Relaxed structures: Ge3Si5

A uniaxial stress strained Ge3Si5 along [100]. Positive strain is tensile. Indices refer to the conventional cell of the ordered crystal (Cm). On the cubic axes of the simpler crystal in which Si and Ge aren't told apart, [100] is of the type <332>. The atoms and the rest of the lattice relaxed, so that the only stress is the imposed one.

Ge3Si5 (Cm), +1% uniaxial strain along [100], relaxed in PBEsol (VASP):
{"group": "Cm", "cell": {"a": 13.053, "b": 3.897, "c": 6.734, "beta": 100.23}, "sites": [["Ge", "2a", 0.1243, 0.5, 0.8762], ["Ge", "2a", 0.3736, 0.5, 0.6276], ["Ge", "2a", 0.4392, 0.5, 0.3084], ["Si", "2a", 0.1272, 0, 0.3743], ["Si", "2a", 0.186, 0.5, 0.5594], ["Si", "2a", 0.1896, 0, 0.066], ["Si", "2a", 0.3736, 0, 0.1216], ["Si", "2a", 0.4365, 0, 0.8165]]}

Ge3Si5 (Cm), +2% uniaxial strain along [100], relaxed in PBEsol (VASP):
{"group": "Cm", "cell": {"a": 13.182, "b": 3.893, "c": 6.723, "beta": 100.44}, "sites": [["Ge", "2a", 0.1239, 0.5, 0.876], ["Ge", "2a", 0.3733, 0.5, 0.6274], ["Ge", "2a", 0.4396, 0.5, 0.3087], ["Si", "2a", 0.1269, 0, 0.374], ["Si", "2a", 0.1863, 0.5, 0.5596], ["Si", "2a", 0.19, 0, 0.0663], ["Si", "2a", 0.3733, 0, 0.1213], ["Si", "2a", 0.4368, 0, 0.8169]]}

Ge3Si5 (Cm), +3% uniaxial strain along [100], relaxed in PBEsol (VASP):
{"group": "Cm", "cell": {"a": 13.311, "b": 3.889, "c": 6.712, "beta": 100.65}, "sites": [["Ge", "2a", 0.1236, 0.5, 0.8757], ["Ge", "2a", 0.3729, 0.5, 0.6271], ["Ge", "2a", 0.4399, 0.5, 0.309], ["Si", "2a", 0.1267, 0, 0.3736], ["Si", "2a", 0.1866, 0.5, 0.5598], ["Si", "2a", 0.1903, 0, 0.0665], ["Si", "2a", 0.373, 0, 0.1211], ["Si", "2a", 0.437, 0, 0.8172]]}

Ge3Si5 (Cm), +3% uniaxial strain along [100], other dimensions held, relaxed in PBEsol (VASP):
{"group": "Cm", "cell": {"a": 13.311, "b": 3.899, "c": 6.757, "beta": 100.31}, "sites": [["Ge", "2a", 0.1238, 0.5, 0.8758], ["Ge", "2a", 0.3731, 0.5, 0.6272], ["Ge", "2a", 0.4397, 0.5, 0.3088], ["Si", "2a", 0.1268, 0, 0.3737], ["Si", "2a", 0.1865, 0.5, 0.5597], ["Si", "2a", 0.1902, 0, 0.0664], ["Si", "2a", 0.3731, 0, 0.1212], ["Si", "2a", 0.4369, 0, 0.8171]]}
